Relaxed structures: PdNiAuIn

One point defect at a time was put into PdNiAuIn: Ni-on-In antisite; Au vacancy. The perfect cell has 32 atoms. Its lattice was held, and the atoms relaxed.

PdNiAuIn (Pmmm), relaxed in r2SCAN+rVV10:
{"group": "Pmmm", "cell": {"a": 3.766, "b": 3.993, "c": 4.08}, "sites": [["Au", "1f", 0.5, 0.5, 0], ["In", "1d", 0.5, 0, 0.5], ["Ni", "1a", 0, 0, 0], ["Pd", "1g", 0, 0.5, 0.5]]}

A neutral Ni-on-In antisite in PdNiAuIn (Pmmm), 32-atom cell, spin-polarized, relaxed in r2SCAN:
{"group": "Fmmm", "cell": {"a": 8.201, "b": 15.127, "c": 16.05}, "sites": [["Au", "16j", 0.25, 0.25, 0.1248], ["Au", "16n", 0.2445, 0, 0.3785], ["In", "4a", 0, 0, 0], ["In", "8c", 0, 0.25, 0.25], ["In", "8h", 0, 0.2476, 0], ["In", "8i", 0, 0, 0.2504], ["Ni", "4b", 0, 0, 0.5], ["Ni", "16k", 0.25, 0.1241, 0.25], ["Ni", "16o", 0.2407, 0.1224, 0.5], ["Pd", "16m", 0, 0.1237, 0.1256], ["Pd", "16m", 0, 0.1238, 0.3785]]}

A neutral Ni-on-In antisite in PdNiAuIn (Pmmm), 32-atom cell, spin-polarized, relaxed in PBEsol:
{"group": "Fmmm", "cell": {"a": 8.132, "b": 15.039, "c": 15.975}, "sites": [["Au", "16j", 0.25, 0.25, 0.1247], ["Au", "16n", 0.2439, 0, 0.3788], ["In", "4a", 0, 0, 0], ["In", "8c", 0, 0.25, 0.25], ["In", "8h", 0, 0.2473, 0], ["In", "8i", 0, 0, 0.2502], ["Ni", "4b", 0, 0, 0.5], ["Ni", "16k", 0.25, 0.1238, 0.25], ["Ni", "16o", 0.2403, 0.1223, 0.5], ["Pd", "16m", 0, 0.1236, 0.1256], ["Pd", "16m", 0, 0.1239, 0.3784]]}

A neutral Ni-on-In antisite in PdNiAuIn (Pmmm), 32-atom cell, spin-polarized, relaxed in r2SCAN+rVV10:
{"group": "Fmmm", "cell": {"a": 8.16, "b": 15.063, "c": 15.972}, "sites": [["Au", "16j", 0.25, 0.25, 0.1248], ["Au", "16n", 0.2446, 0, 0.1216], ["In", "4b", 0, 0, 0.5], ["In", "8c", 0, 0.25, 0.25], ["In", "8h", 0, 0.2476, 0.5], ["In", "8i", 0, 0, 0.2497], ["Ni", "4a", 0, 0, 0], ["Ni", "16k", 0.25, 0.1241, 0.25], ["Ni", "16o", 0.241, 0.1224, 0], ["Pd", "16m", 0, 0.1237, 0.3744], ["Pd", "16m", 0, 0.1238, 0.1215]]}

A neutral Au vacancy in PdNiAuIn (Pmmm), 32-atom cell, relaxed in r2SCAN:
{"group": "Fmmm", "cell": {"a": 8.201, "b": 15.127, "c": 16.05}, "sites": [["Au", "4a", 0, 0, 0], ["Au", "8c", 0, 0.25, 0.25], ["Au", "8h", 0, 0.2493, 0.5], ["Au", "8i", 0, 0, 0.2447], ["In", "16j", 0.25, 0.25, 0.1246], ["In", "16n", 0.2326, 0, 0.3788], ["Ni", "16m", 0, 0.1241, 0.1237], ["Ni", "16m", 0, 0.1271, 0.3733], ["Pd", "16k", 0.25, 0.124, 0.25], ["Pd", "16o", 0.2459, 0.123, 0.5]]}

A neutral Au vacancy in PdNiAuIn (Pmmm), 32-atom cell, relaxed in PBEsol:
{"group": "Fmmm", "cell": {"a": 8.132, "b": 15.039, "c": 15.975}, "sites": [["Au", "4a", 0, 0, 0], ["Au", "8c", 0, 0.25, 0.25], ["Au", "8h", 0, 0.2499, 0.5], ["Au", "8i", 0, 0, 0.2453], ["In", "16j", 0.25, 0.25, 0.1247], ["In", "16n", 0.2332, 0, 0.3788], ["Ni", "16m", 0, 0.1238, 0.1238], ["Ni", "16m", 0, 0.1273, 0.3734], ["Pd", "16k", 0.25, 0.124, 0.25], ["Pd", "16o", 0.2456, 0.1233, 0.5]]}

A neutral Au vacancy in PdNiAuIn (Pmmm), 32-atom cell, relaxed in r2SCAN+rVV10:
{"group": "Fmmm", "cell": {"a": 8.16, "b": 15.063, "c": 15.972}, "sites": [["Au", "4b", 0, 0, 0.5], ["Au", "8c", 0, 0.25, 0.25], ["Au", "8h", 0, 0.2499, 0], ["Au", "8i", 0, 0, 0.2552], ["In", "16j", 0.25, 0.25, 0.1246], ["In", "16n", 0.2328, 0, 0.1212], ["Ni", "16m", 0, 0.124, 0.3763], ["Ni", "16m", 0, 0.127, 0.1264], ["Pd", "16k", 0.25, 0.1241, 0.25], ["Pd", "16o", 0.245, 0.1229, 0]]}
